Crystal record: Sr2PbNbO6 (Fm-3m)

Sr2PbNbO6 was derived from Sr2ZrSnO6 (Fm-3m; itself made from SrZrO3 by substitution) by replacing Zr by Pb, then replacing Sn by Nb.

How was it computed?
Structure relaxed by r2SCAN in the program VASP. Relaxed separately: the machine-learned potential SevenNet-l3i5.

Computing times, on virtual CPUs of a shared AMD EPYC server
Method | k-points | One run
r2SCAN (VASP) | 6×6×6 | not given
r2SCAN (GPAW) | 6×6×6 | 2.5 min on 8 CPUs
rSCAN (VASP) | 6×6×6 | not given
SevenNet-l3i5 | n/a | under 1 s on 1 CPU
One run is the wall time to compute the 10-atom cell from scratch, at fixed geometry with those k-points, plus any analysis of its bands, orbitals and charges, which differs between methods.

A machine-learned potential finds that this structure, once disturbed, distorts and gains at least 150 meV per atom. The density of states is a broadened average over interpolated bands, and can be 20% or more from the value at the Fermi level itself.

Where are the atoms?
data_Sr2PbNbO6
_symmetry_space_group_name_H-M 'Fm-3m'
_symmetry_Int_Tables_number 225
_cell_length_a 8.444
_cell_length_b 8.444
_cell_length_c 8.444
_cell_angle_alpha 90
_cell_angle_beta 90
_cell_angle_gamma 90
loop_
_atom_site_label
_atom_site_fract_x
_atom_site_fract_y
_atom_site_fract_z
O1 0 0 0.2666
Sr1 0.25 0.25 0.25
Pb1 0 0 0
Nb1 0 0 0.5

What does the calculation predict?
Method | Formation energy (eV/atom) | Volume per atom (Å³) | Density of states at E_F (states/eV per atom)
r2SCAN | −2.555 | 15.05 | 0.18
SevenNet-l3i5 | −2.239 | 15.80 | n/a

It has no band gap in r2SCAN, and the states at the Fermi level are mainly O p and Pb s.

What is known of its stability?
At 0 K, SevenNet-l3i5 finds it unstable, with imaginary vibration at the zone centre (down to 194i cm⁻¹).